Relaxed structures: AuAg12Sn3

One point defect at a time was put into AuAg12Sn3: Sn-on-Ag antisite (site 1 of 7); Ag vacancy (site 6 of 7); Sn-on-Ag antisite (site 6 of 7). The perfect cell has 32 atoms. Its lattice was held, and the atoms relaxed.

A neutral Sn-on-Ag antisite (site 1 of 7) in AuAg12Sn3 (Amm2), 32-atom cell, relaxed in r2SCAN:
32
Lattice="4.8138 5.9697 5.1257 -4.8138 5.9697 5.1257 4.8138 -5.9697 5.1257" pbc="T T T"
Ag 0.013 0.013 0.875
Ag 0.009 1.451 3.436
Ag 2.407 -2.941 4.241
Au 2.407 -0.016 4.283
Ag 2.407 2.939 4.26
Ag 4.824 -0.018 5.984
Sn -0.008 2.959 5.976
Sn 4.822 2.959 5.976
Ag -0.013 5.982 6
Sn 4.748 -2.983 6.054
Ag 2.407 -1.478 6.831
Ag 2.407 1.465 6.77
Ag 2.407 4.548 6.8
Ag -2.407 4.49 6.852
Ag -2.407 7.406 6.905
Ag 2.407 7.409 6.902
Ag -0.029 1.487 8.516
Ag 4.843 1.487 8.516
Ag -0.059 4.541 8.514
Ag 4.873 4.541 8.514
Ag 4.822 -1.49 8.551
Ag -0.009 7.42 8.562
Sn 2.407 3.153 9.32
Sn 2.407 -0.037 9.35
Sn 7.221 0.016 9.358
Au 2.407 5.993 9.417
Ag 2.407 8.887 9.363
Ag 4.804 5.952 11.109
Sn 4.88 2.987 11.18
Ag 2.407 7.457 11.936
Ag 2.407 4.458 12.003
Ag 4.805 4.48 13.677

A neutral Sn-on-Ag antisite (site 1 of 7) in AuAg12Sn3 (Amm2), 32-atom cell, relaxed in PBEsol:
32
Lattice="4.7636 5.8792 5.0739 -4.7636 5.8792 5.0739 4.7636 -5.8792 5.0739" pbc="T T T"
Ag 0.015 0.011 0.871
Ag 0.011 1.43 3.402
Ag 2.382 -2.9 4.193
Au 2.382 -0.012 4.244
Ag 2.382 2.901 4.211
Ag 4.774 -0.017 5.922
Sn -0.007 2.919 5.911
Sn 4.77 2.919 5.911
Ag -0.015 5.89 5.945
Sn 4.684 -2.943 5.986
Ag 2.382 1.44 6.705
Ag 2.382 4.479 6.73
Ag 2.382 -1.452 6.765
Ag -2.382 4.423 6.796
Ag -2.382 7.311 6.826
Ag 2.382 7.303 6.836
Ag -0.018 1.464 8.43
Ag 4.782 1.464 8.43
Ag -0.049 4.467 8.437
Ag 4.813 4.467 8.437
Ag 4.779 -1.464 8.457
Ag -0.011 7.31 8.476
Sn 2.382 3.091 9.203
Sn 2.382 -0.058 9.28
Sn 7.145 0.021 9.274
Au 2.382 5.904 9.326
Ag 2.382 8.762 9.27
Ag 4.753 5.862 10.996
Sn 4.843 2.936 11.06
Ag 2.382 7.34 11.82
Ag 2.382 4.387 11.863
Ag 4.748 4.415 13.531

A neutral Ag vacancy (site 6 of 7) in AuAg12Sn3 (Amm2), 32-atom cell, relaxed in r2SCAN:
31
Lattice="4.8138 5.9697 5.1257 -4.8138 5.9697 5.1257 4.8138 -5.9697 5.1257" pbc="T T T"
Ag 0 0.024 0.882
Ag 2.395 -2.928 4.24
Ag 2.384 2.917 4.248
Au 2.411 -0.001 4.3
Ag 0 0.027 5.941
Sn 0 2.937 5.922
Ag 4.814 -0.022 5.987
Sn 4.814 2.985 6
Ag 0 5.975 6.02
Sn 4.814 -3.016 6.059
Ag 2.405 -1.531 6.826
Ag 2.405 1.513 6.813
Ag -2.406 4.537 6.872
Ag 2.406 4.537 6.872
Ag -2.447 7.408 6.907
Ag 2.447 7.408 6.907
Ag 4.814 -1.516 8.539
Ag 0 1.519 8.518
Ag 4.814 1.503 8.525
Ag 0 4.478 8.544
Ag 4.814 4.62 8.536
Ag 0 7.416 8.549
Sn 2.407 0.001 9.334
Sn 7.221 0.001 9.334
Ag 2.419 3.042 9.366
Au 2.403 5.969 9.426
Ag 2.43 8.887 9.373
Sn 4.814 3.019 11.103
Ag 2.409 7.482 11.939
Ag 2.409 4.438 11.951
Ag 4.814 4.463 13.653

A neutral Ag vacancy (site 6 of 7) in AuAg12Sn3 (Amm2), 32-atom cell, relaxed in PBEsol:
31
Lattice="4.7636 5.8792 5.0739 -4.7636 5.8792 5.0739 4.7636 -5.8792 5.0739" pbc="T T T"
Ag 0 0.02 0.886
Ag 2.373 -2.889 4.197
Ag 2.366 2.883 4.2
Au 2.384 0.001 4.263
Sn 0 2.892 5.836
Ag 0 0.021 5.88
Ag 4.764 -0.017 5.923
Sn 4.764 2.945 5.928
Sn 4.764 -2.976 5.986
Ag 0 5.879 5.961
Ag 2.379 1.484 6.744
Ag 2.379 -1.497 6.752
Ag -2.379 4.457 6.813
Ag 2.379 4.457 6.813
Ag -2.419 7.303 6.845
Ag 2.419 7.303 6.845
Ag 4.764 -1.482 8.44
Ag 0 1.491 8.42
Ag 4.764 1.476 8.432
Ag 0 4.411 8.457
Ag 4.764 4.537 8.454
Ag 0 7.307 8.461
Sn 2.38 0.003 9.268
Sn 7.147 0.003 9.268
Ag 2.39 2.99 9.271
Au 2.379 5.88 9.337
Ag 2.398 8.762 9.274
Sn 4.764 2.962 10.981
Ag 2.384 4.382 11.826
Ag 2.384 7.363 11.818
Ag 4.764 4.406 13.506

A neutral Sn-on-Ag antisite (site 6 of 7) in AuAg12Sn3 (Amm2), 32-atom cell, relaxed in r2SCAN:
32
Lattice="4.8138 5.9697 5.1257 -4.8138 5.9697 5.1257 4.8138 -5.9697 5.1257" pbc="T T T"
Sn 0 1.332 3.445
Ag 2.419 -2.937 4.238
Au 2.414 0.002 4.29
Ag 2.413 2.956 4.252
Sn 4.814 -2.909 5.923
Ag 4.814 0.027 5.991
Sn 4.814 2.955 5.984
Ag 4.814 5.942 5.954
Ag 0 5.984 6.006
Sn 0 3.031 6.098
Ag 2.417 -1.499 6.81
Ag 2.407 1.506 6.825
Ag -2.391 7.44 6.845
Ag 2.391 7.44 6.845
Ag -2.419 4.519 6.872
Ag 2.419 4.519 6.872
Ag 4.814 -1.491 8.538
Ag 0 1.49 8.541
Ag 4.814 1.498 8.536
Ag 4.814 4.414 8.542
Ag 0 7.445 8.541
Ag 0 4.583 8.553
Sn 2.414 -0.006 9.331
Sn 7.213 -0.006 9.331
Ag 2.395 3.033 9.364
Au 2.4 5.972 9.416
Ag 2.401 8.926 9.377
Sn 4.814 2.992 11.124
Ag 4.814 5.935 11.178
Ag 2.397 4.47 11.936
Ag 2.407 7.476 11.95
Ag 4.814 4.446 13.652

A neutral Sn-on-Ag antisite (site 6 of 7) in AuAg12Sn3 (Amm2), 32-atom cell, relaxed in PBEsol:
32
Lattice="4.7636 5.8792 5.0739 -4.7636 5.8792 5.0739 4.7636 -5.8792 5.0739" pbc="T T T"
Sn 0 1.314 3.409
Ag 2.389 -2.903 4.19
Ag 2.386 2.912 4.209
Au 2.395 -0.004 4.258
Sn 4.764 -2.864 5.835
Ag 4.764 0.023 5.935
Sn 4.764 2.918 5.917
Ag 0 5.899 5.947
Ag 4.764 5.867 5.903
Sn 0 2.997 6.032
Ag 2.39 -1.478 6.745
Ag 2.379 1.481 6.752
Ag -2.398 4.451 6.808
Ag 2.398 4.451 6.808
Ag -2.369 7.333 6.785
Ag 2.369 7.333 6.785
Ag 4.764 -1.48 8.445
Ag 0 1.462 8.443
Ag 4.764 1.462 8.443
Ag 4.764 4.349 8.458
Ag 0 4.507 8.46
Ag 0 7.335 8.459
Sn 2.39 -0.006 9.254
Sn 7.137 -0.006 9.254
Ag 2.375 2.976 9.263
Au 2.369 5.876 9.332
Ag 2.378 8.791 9.283
Sn 4.764 2.948 11.002
Ag 4.764 5.853 11.051
Ag 2.373 4.402 11.819
Ag 2.384 7.36 11.826
Ag 4.764 4.387 13.51
